Relaxed structures: LuYAl2O6

The Y and Lu atoms of LuYAl2O6 were arranged in different patterns on the sites that they share. All patterns used one cell of 20 atoms with 4 of these sites, and the atoms and the lattice relaxed.

LuYAl2O6 (Imm2), relaxed in PBE (Quantum ESPRESSO):
{"group": "Imm2", "cell": {"a": 5.222, "b": 7.473, "c": 5.222}, "sites": [["Al", "4d", 0, 0.2506, 0.5], ["Lu", "2a", 0, 0, 0.0239], ["O", "2a", 0, 0, 0.6062], ["O", "2b", 0, 0.5, 0.4061], ["O", "8e", 0.2454, 0.1945, 0.2447], ["Y", "2b", 0, 0.5, 0.9849]]}

LuYAl2O6 (Pmma), Pmma order with 67% unlike pairs, unstable to distortion according to a learned potential, relaxed in PBE (Quantum ESPRESSO):
{"group": "Pmma", "cell": {"a": 7.477, "b": 5.219, "c": 5.223}, "sites": [["Al", "2a", 0, 0, 0], ["Al", "2d", 0, 0.5, 0.5], ["Lu", "2f", 0.25, 0.5, 0.0236], ["O", "2e", 0.25, 0, 0.9065], ["O", "2f", 0.25, 0.5, 0.6065], ["O", "8l", 0.0556, 0.2524, 0.2485], ["Y", "2e", 0.25, 0, 0.4847]]}

LuYAl2O6 (Pmma), Pmma order with 33% unlike pairs, unstable to distortion according to a learned potential, relaxed in PBE (Quantum ESPRESSO):
{"group": "Pmma", "cell": {"a": 5.219, "b": 7.483, "c": 5.22}, "sites": [["Al", "4k", 0.25, 0.2466, 0.7471], ["Lu", "2e", 0.25, 0, 0.228], ["O", "2e", 0.25, 0, 0.6436], ["O", "2f", 0.25, 0.5, 0.8437], ["O", "4g", 0, 0.1908, 0], ["O", "4h", 0, 0.3019, 0.5], ["Y", "2f", 0.25, 0.5, 0.2674]]}
